Computed properties of Sc5Ti3N8 (R-3m)

The starting structure is a calculated one from the Alexandria database (agm005710158).

Method
We optimised the atoms and lattice with plane-wave r2SCAN in our DFT code, keeping the symmetry. For comparison we relaxed it with PBEsol (our DFT code), the machine-learned potential MACE-MPA-0 and the hybrid HSE06 (our DFT code).

Computing times, on virtual CPUs of a shared AMD EPYC server
Method | k-points | One run
r2SCAN (our DFT code) | 6×6×6 | 48 s on 1 CPU
r2SCAN (VASP) | 6×6×6 | not given
PBEsol (our DFT code) | 6×6×6 | 30 s on 1 CPU
mBEEF (VASP) | 6×6×6 | not given
r2SCAN+SOC (our DFT code) | 6×6×6 | 72 s on 2 CPUs
HSE06 (our DFT code) | 6×6×6 | 52 s on 6 CPUs
HISS (our DFT code) | 6×6×6 | 51 s on 6 CPUs
MACE-MPA-0 | n/a | under 1 s on 1 CPU
PBEsol+DMFT (w2dynamics) | 8×8×8 | not given
One run is the wall time to compute the 16-atom cell from scratch, at fixed geometry with those k-points, plus any analysis of its bands, orbitals and charges, which differs between methods. DMFT's k-points and times are for primitive cells, which can have fewer atoms, and one run covers its bands and all the iterations of its loop.

HSE06 tends to make a metal's bands too wide and its moments too large, so a GGA is often nearer to measurement. The density of states is a broadened average over interpolated bands, and can be 20% or more from the value at the Fermi level itself.

Properties
Method | Formation energy (eV/atom) | Bulk modulus (GPa) | Density of states within 0.4 eV of E_F (states/eV per atom) | Shear modulus (GPa)
r2SCAN | −2.106 | n/a | 0.26 | n/a
PBEsol | −2.029 | 245 | 0.26 | 187
MACE-MPA-0 | −1.904 | 225 | n/a | 166
HSE06 | −1.995 | 251 | 0.21 | 197

Stability
At 0 K, PBEsol finds no imaginary vibration at the zone centre.

Structure
The crystal is trigonal (R-3m). Its primitive cell in extended XYZ format, in Å:
16
Lattice="3.0964 1.7877 5.0765 -3.0964 1.7877 5.0765 0 -3.5754 5.0765" pbc="T T T"
N 0 0 3.876
N 0 0 11.353
N 1.516 -0.875 8.936
N -1.516 0.875 6.293
N 0 1.751 8.936
N 0 -1.751 6.293
N -1.516 -0.875 8.936
N 1.516 0.875 6.293
Sc 0 0 0
Sc 0 0 7.615
Sc 0 -1.788 2.538
Sc 1.548 0.894 2.538
Sc -1.548 0.894 2.538
Ti 0 1.788 5.076
Ti -1.548 -0.894 5.076
Ti 1.548 -0.894 5.076